Relaxed structures: W2MoSi6

One point defect at a time was put into W2MoSi6: Si vacancy (next to 3 Mo, 5 Si and 2 W); Si vacancy (next to 1 Mo, 5 Si and 4 W); W vacancy. The perfect cell has 27 atoms. Its lattice was held, and the atoms relaxed.

A neutral Si vacancy (next to 3 Mo, 5 Si and 2 W) in W2MoSi6 (Fmmm), 27-atom cell, relaxed in PBE:
{"group": "Fmm2", "cell": {"a": 13.684, "b": 13.686, "c": 7.869}, "sites": [["Mo", "4a", 0, 0, 0.0114], ["Mo", "8c", 0, 0.1715, 0.4965], ["Si", "4a", 0, 0, 0.3507], ["Si", "8c", 0, 0.1625, 0.8315], ["Si", "8c", 0, 0.1664, 0.168], ["Si", "8d", 0.1615, 0, 0.8308], ["Si", "8d", 0.1658, 0, 0.168], ["Si", "16e", 0.1625, 0.163, 0.6643], ["Si", "16e", 0.1664, 0.1668, 0.3333], ["W", "8d", 0.1715, 0, 0.4966], ["W", "16e", 0.1672, 0.1672, 0.9998]]}

A neutral Si vacancy (next to 1 Mo, 5 Si and 4 W) in W2MoSi6 (Fmmm), 27-atom cell, relaxed in PBE:
26
Lattice="0 7.8686 0 0 3.9343 -6.8419 -6.8428 3.9343 0" pbc="T T T"
Si -4.562 9.198 -6.759
Si -6.792 10.511 -6.794
Si -2.331 10.511 -6.794
Si -4.562 14.414 -6.838
W -2.214 3.962 -4.561
Si -2.284 6.545 -4.566
W -4.562 7.777 -4.561
W -0.067 7.896 -4.561
Si -6.762 9.2 -4.568
Si -2.362 9.2 -4.568
Si -4.562 12.978 -4.564
Si -6.84 14.414 -4.566
Si -0.003 1.313 -2.272
W -0.01 3.935 -2.272
Si -2.278 5.248 -2.272
Si -4.562 6.545 -2.275
W -2.271 7.869 -2.272
Si -4.562 9.197 -2.345
Si -6.792 10.509 -2.328
Si -2.332 10.509 -2.328
W -4.562 3.962 -2.216
Mo -4.562 7.898 -0.068
Si -2.278 1.312 -0.004
Mo -2.269 3.933 -0.011
Si -0.003 5.246 -0.004
Mo -0.012 7.867 -0.011
